Relaxed structures: KNbSe2

In KNbSe2, every Nb atom was replaced by V or Ta. Each began in the structure of KNbSe2, and the atoms and the lattice relaxed within its symmetry.

KNbSe2 (P63/mmc), relaxed in LDA (our DFT code):
{"group": "P6_3/mmc", "cell": {"a": 3.529, "c": 15.933}, "sites": [["K", "2a", 0, 0, 0], ["Nb", "2b", 0, 0, 0.25], ["Se", "4f", "1/3", "2/3", 0.149]]}

KNbSe2 (P63/mmc), relaxed in SG4 (VASP):
{"group": "P6_3/mmc", "cell": {"a": 3.551, "c": 16.208}, "sites": [["K", "2a", 0, 0, 0], ["Nb", "2b", 0, 0, 0.25], ["Se", "4f", "1/3", "2/3", 0.1502]]}

KNbSe2 (P63/mmc), relaxed in revPBE0 (VASP):
{"group": "P6_3/mmc", "cell": {"a": 3.596, "c": 16.372}, "sites": [["K", "2a", 0, 0, 0], ["Nb", "2b", 0, 0, 0.25], ["Se", "4f", "1/3", "2/3", 0.1515]]}

KNbSe2 (P63/mmc), relaxed in HSE06 (VASP):
{"group": "P6_3/mmc", "cell": {"a": 3.582, "c": 16.254}, "sites": [["K", "2a", 0, 0, 0], ["Nb", "2b", 0, 0, 0.25], ["Se", "4f", "1/3", "2/3", 0.151]]}

KNbSe2 (P63/mmc), relaxed in optB88-vdW (CP2K):
{"group": "P6_3/mmc", "cell": {"a": 3.634, "c": 16.235}, "sites": [["K", "2a", 0, 0, 0], ["Nb", "2b", 0, 0, 0.25], ["Se", "4f", "1/3", "2/3", 0.1488]]}

KVSe2 (P63/mmc), relaxed in PBEsol (VASP):
{"group": "P6_3/mmc", "cell": {"a": 3.466, "c": 15.941}, "sites": [["K", "2a", 0, 0, 0], ["Se", "4f", "1/3", "2/3", 0.1551], ["V", "2b", 0, 0, 0.25]]}

KVSe2 (P63/mmc), relaxed in LDA (our DFT code):
{"group": "P6_3/mmc", "cell": {"a": 3.422, "c": 15.715}, "sites": [["K", "2a", 0, 0, 0], ["Se", "4f", "1/3", "2/3", 0.1544], ["V", "2b", 0, 0, 0.25]]}

KVSe2 (P63/mmc), relaxed in SG4 (VASP):
{"group": "P6_3/mmc", "cell": {"a": 3.455, "c": 15.982}, "sites": [["K", "2a", 0, 0, 0], ["Se", "4f", "1/3", "2/3", 0.1552], ["V", "2b", 0, 0, 0.25]]}

KTaSe2 (P63/mmc), relaxed in PBEsol (VASP):
{"group": "P6_3/mmc", "cell": {"a": 3.545, "c": 16.209}, "sites": [["K", "2a", 0, 0, 0], ["Se", "4f", "1/3", "2/3", 0.1501], ["Ta", "2b", 0, 0, 0.25]]}

KTaSe2 (P63/mmc), relaxed in LDA (our DFT code):
{"group": "P6_3/mmc", "cell": {"a": 3.508, "c": 15.97}, "sites": [["K", "2a", 0, 0, 0], ["Se", "4f", "1/3", "2/3", 0.1491], ["Ta", "2b", 0, 0, 0.25]]}

KTaSe2 (P63/mmc), relaxed in SG4 (VASP):
{"group": "P6_3/mmc", "cell": {"a": 3.534, "c": 16.256}, "sites": [["K", "2a", 0, 0, 0], ["Se", "4f", "1/3", "2/3", 0.1501], ["Ta", "2b", 0, 0, 0.25]]}

KTaSe2 (P63/mmc), relaxed in revPBE0 (VASP):
{"group": "P6_3/mmc", "cell": {"a": 3.577, "c": 16.416}, "sites": [["K", "2a", 0, 0, 0], ["Se", "4f", "1/3", "2/3", 0.1514], ["Ta", "2b", 0, 0, 0.25]]}

KTaSe2 (P63/mmc), relaxed in HSE06 (VASP):
{"group": "P6_3/mmc", "cell": {"a": 3.564, "c": 16.297}, "sites": [["K", "2a", 0, 0, 0], ["Se", "4f", "1/3", "2/3", 0.1509], ["Ta", "2b", 0, 0, 0.25]]}

KTaSe2 (P63/mmc), relaxed in optB88-vdW (CP2K):
{"group": "P6_3/mmc", "cell": {"a": 3.6, "c": 16.272}, "sites": [["K", "2a", 0, 0, 0], ["Se", "4f", "1/3", "2/3", 0.1493], ["Ta", "2b", 0, 0, 0.25]]}

KVSe2 (P63/mmc), held on the lattice of KNbSe2, relaxed in r2SCAN (our DFT code):
{"group": "P6_3/mmc", "cell": {"a": 3.613, "c": 16.232}, "sites": [["K", "2a", 0, 0, 0], ["Se", "4f", "1/3", "2/3", 0.1564], ["V", "2b", 0, 0, 0.25]]}

KVSe2 (P63/mmc), held on the lattice of KNbSe2, relaxed in PBEsol (VASP):
{"group": "P6_3/mmc", "cell": {"a": 3.563, "c": 16.159}, "sites": [["K", "2a", 0, 0, 0], ["Se", "4f", "1/3", "2/3", 0.1567], ["V", "2b", 0, 0, 0.25]]}

KVSe2 (P63/mmc), held on the lattice of KNbSe2, relaxed in LDA (our DFT code):
{"group": "P6_3/mmc", "cell": {"a": 3.529, "c": 15.934}, "sites": [["K", "2a", 0, 0, 0], ["Se", "4f", "1/3", "2/3", 0.1561], ["V", "2b", 0, 0, 0.25]]}

KVSe2 (P63/mmc), held on the lattice of KNbSe2, relaxed in SG4 (VASP):
{"group": "P6_3/mmc", "cell": {"a": 3.551, "c": 16.208}, "sites": [["K", "2a", 0, 0, 0], ["Se", "4f", "1/3", "2/3", 0.1569], ["V", "2b", 0, 0, 0.25]]}
